Relaxed structures: LaHfNO2

The crystal structure of LaHfNO2 was changed from Pmma to I212121 or Imma. The composition was held, and the atoms and the lattice relaxed within each structure's symmetry.

LaHfNO2 (Imma), unstable to distortion according to a learned potential, relaxed in PBEsol:
{"group": "Imma", "cell": {"a": 5.707, "b": 8.295, "c": 5.769}, "sites": [["Hf", "4b", 0, 0, 0.5], ["La", "4e", 0, 0.25, 0.9965], ["N", "4e", 0, 0.25, 0.4004], ["O", "8g", 0.25, 0.0543, 0.75]]}
